Computed properties of Mg4Pt4ZnIn3 (P-43m)

This crystal was modelled from MgPtIn (F-43m) by replacing 25% of the In by Zn in an ordered pattern.

How was it computed?
The DFT code relaxed the cell in r2SCAN, with the DFT code's soft PAW datasets, plane waves to 500 eV, Gaussian smearing of 0.1 eV. A copy was also relaxed with PBEsol, the machine-learned potential SevenNet-l3i5 and the hybrid HISS.

Computing times, on virtual CPUs of a shared AMD EPYC server
Method | k-points | One run
r2SCAN | 5×5×5 | 41 s on 1 CPU
PBEsol | 5×5×5 | 23 s on 1 CPU
r2SCAN+D3(BJ)-ATM | 5×5×5 | 28 s on 1 CPU
HISS | 5×5×5 | 60 s on 6 CPUs
HSE06 | 5×5×5 | 1.8 min on 6 CPUs
SevenNet-l3i5 | n/a | under 1 s on 1 CPU
One run is the wall time to compute the 12-atom cell from scratch, at fixed geometry with those k-points, plus any analysis of its bands, orbitals and charges, which differs between methods.

r2SCAN: This metal's shear constants change too much with the k-mesh or smearing to give. HISS tends to make a metal's bands too wide and its moments too large, so a GGA is often nearer to measurement. HISS is a doubly range-separated hybrid on PBE, with exact exchange only at middle range. The density of states is a broadened average over interpolated bands, and can be 20% or more from the value at the Fermi level itself.

Where are the atoms?
The crystal is cubic, P-43m (No. 215), with a = 6.258 Å. Its sites are Mg 1a (0, 0, 0), 3c (0, 1/2, 1/2); Zn 1b (1/2, 1/2, 1/2); In 3d (0, 0, 1/2); Pt 4e (0.255, 0.255, 0.255).

What does the calculation predict?
Method | Formation energy (eV/atom) | Volume per atom (Å³) | Bulk modulus (GPa) | Density of states within 0.4 eV of E_F (states/eV per atom)
r2SCAN | −0.637 | 20.43 | 91 | 0.40
PBEsol | −0.524 | 20.22 | 91 | 0.42
SevenNet-l3i5 | −0.577 | 21.02 | 79 | n/a
HISS | n/a | 20.52 | n/a | 0.36

It has no band gap in r2SCAN. It has none in HISS or HSE06 either.

What is known of its stability?
At 0 K, PBEsol finds no imaginary vibration at the zone centre.